Relaxed structures: Ta6WMo

Biaxial strain was applied to Ta6WMo in the (110) plane. Positive strain is tensile. Indices refer to the conventional cell of the ordered crystal (I4/mmm). On the tetragonal axes of the simpler crystal in which Mo and W aren't told apart, (110) is of the type {100}. The atoms and the rest of the lattice relaxed, so that the only stress is the imposed one.

Ta6WMo (I4/mmm), relaxed in PBEsol (VASP):
{"group": "I4/mmm", "cell": {"a": 4.572, "c": 13.048}, "sites": [["Mo", "2b", 0, 0, 0.5], ["Ta", "4e", 0, 0, 0.249], ["Ta", "8g", 0, 0.5, 0.1206], ["W", "2a", 0, 0, 0]]}

Ta6WMo (I4/mmm), -0.5% biaxial strain in the (110) plane, relaxed in r2SCAN (VASP):
{"group": "Fmmm", "cell": {"a": 6.48, "b": 6.546, "c": 13.087}, "sites": [["Mo", "4b", 0, 0, 0.5], ["Ta", "8i", 0, 0, 0.2487], ["Ta", "16j", 0.25, 0.25, 0.1202], ["W", "4a", 0, 0, 0]]}

Ta6WMo (I4/mmm), -0.5% biaxial strain in the (110) plane, relaxed in PBEsol (VASP):
{"group": "Fmmm", "cell": {"a": 6.434, "b": 6.498, "c": 12.982}, "sites": [["Mo", "4b", 0, 0, 0.5], ["Ta", "8i", 0, 0, 0.249], ["Ta", "16j", 0.25, 0.25, 0.1207], ["W", "4a", 0, 0, 0]]}

Ta6WMo (I4/mmm), +0.5% biaxial strain in the (110) plane, relaxed in r2SCAN (VASP):
{"group": "Fmmm", "cell": {"a": 6.476, "b": 6.545, "c": 13.219}, "sites": [["Mo", "4b", 0, 0, 0.5], ["Ta", "8i", 0, 0, 0.2487], ["Ta", "16j", 0.25, 0.25, 0.12], ["W", "4a", 0, 0, 0]]}

Ta6WMo (I4/mmm), +0.5% biaxial strain in the (110) plane, relaxed in PBEsol (VASP):
{"group": "Fmmm", "cell": {"a": 6.433, "b": 6.498, "c": 13.113}, "sites": [["Mo", "4b", 0, 0, 0.5], ["Ta", "8i", 0, 0, 0.249], ["Ta", "16j", 0.25, 0.25, 0.1205], ["W", "4a", 0, 0, 0]]}

Ta6WMo (I4/mmm), +1% biaxial strain in the (110) plane, relaxed in r2SCAN (VASP):
{"group": "Fmmm", "cell": {"a": 6.435, "b": 6.578, "c": 13.285}, "sites": [["Mo", "4b", 0, 0, 0.5], ["Ta", "8i", 0, 0, 0.2487], ["Ta", "16j", 0.25, 0.25, 0.1198], ["W", "4a", 0, 0, 0]]}

Ta6WMo (I4/mmm), +1% biaxial strain in the (110) plane, relaxed in PBEsol (VASP):
{"group": "Fmmm", "cell": {"a": 6.396, "b": 6.531, "c": 13.178}, "sites": [["Mo", "4b", 0, 0, 0.5], ["Ta", "8i", 0, 0, 0.249], ["Ta", "16j", 0.25, 0.25, 0.1203], ["W", "4a", 0, 0, 0]]}

Ta6WMo (I4/mmm), +1% biaxial strain in the (110) plane, other dimensions held, relaxed in r2SCAN (VASP):
{"group": "Fmmm", "cell": {"a": 6.512, "b": 6.578, "c": 13.285}, "sites": [["Mo", "4b", 0, 0, 0.5], ["Ta", "8i", 0, 0, 0.2486], ["Ta", "16j", 0.25, 0.25, 0.1198], ["W", "4a", 0, 0, 0]]}

Ta6WMo (I4/mmm), +1% biaxial strain in the (110) plane, other dimensions held, relaxed in PBEsol (VASP):
{"group": "Fmmm", "cell": {"a": 6.466, "b": 6.531, "c": 13.178}, "sites": [["Mo", "4b", 0, 0, 0.5], ["Ta", "8i", 0, 0, 0.2489], ["Ta", "16j", 0.25, 0.25, 0.1203], ["W", "4a", 0, 0, 0]]}
